Computed properties of TaRh (Pmma)

TaRh was derived from NbRh (Pmma) by replacing Nb by Ta.

How was it computed?
The geometry is from r2SCAN (our DFT code, 500 eV cutoff) under symmetry constraints. Values from the hybrid HSE06 (our DFT code), PBEsol (our DFT code) and the machine-learned potential PET-OMAD-S follow a separate relaxation.

Computing times, on virtual CPUs of a shared AMD EPYC server
Method | k-points | One run
r2SCAN (our DFT code) | 2×11×7 | 83 s on 1 CPU
r2SCAN (VASP) | 2×11×7 | not given
PBEsol (our DFT code) | 2×11×7 | 64 s on 1 CPU
r2SCAN+SOC (our DFT code) | 2×11×7 | 2.3 min on 2 CPUs
HSE06 (our DFT code) | 2×10×7 | 84 s on 6 CPUs
HSEsol (our DFT code) | 2×10×7 | 67 s on 6 CPUs
PET-OMAD-S | n/a | under 1 s on 1 CPU
One run is the wall time to compute the 12-atom cell from scratch, at fixed geometry with those k-points, plus any analysis of its bands, orbitals and charges, which differs between methods.

HSE06 tends to make a metal's bands too wide and its moments too large, so a GGA is often nearer to measurement. The density of states is a broadened average over interpolated bands, and can be 20% or more from the value at the Fermi level itself.

Where are the atoms?
The crystal is orthorhombic (Pmma). Its primitive cell in POSCAR format:
TaRh
1.0
13.6969 0 0
0 2.8485 0
0 0 4.8064
Ta Rh
6 6
Direct
0.25 0 0.058
0.75 0 0.942
0.0853 0 0.6758
0.9147 0 0.3242
0.4147 0 0.6758
0.5853 0 0.3242
0.25 0.5 0.543
0.75 0.5 0.457
0.0821 0.5 0.1764
0.9179 0.5 0.8236
0.4179 0.5 0.1764
0.5821 0.5 0.8236

What is known of its stability?
At 0 K, PBEsol finds no imaginary vibration at the zone centre.

What does the calculation predict?
Property | Method and value
Formation energy (eV/atom) | r2SCAN gives −0.494, HSE06 gives −0.609, PBEsol gives −0.477, PET-OMAD-S gives −0.471
Volume per atom (Å³) | r2SCAN gives 15.63, HSE06 gives 15.54, PBEsol gives 15.38, PET-OMAD-S gives 15.38
Bulk modulus (GPa) | PBEsol gives 261, PET-OMAD-S gives 238
Density of states within 0.4 eV of E_F (states/eV per atom) | r2SCAN gives 0.78, HSE06 gives 0.64, PBEsol gives 0.81
Shear modulus (GPa) | PBEsol gives 84, PET-OMAD-S gives 77
Debye temperature from elasticity (K) | PBEsol gives 316, PET-OMAD-S gives 301

It has no band gap in r2SCAN, and the states at the Fermi level are mainly Ta d and Rh d. It has none in HSE06 or HSEsol either.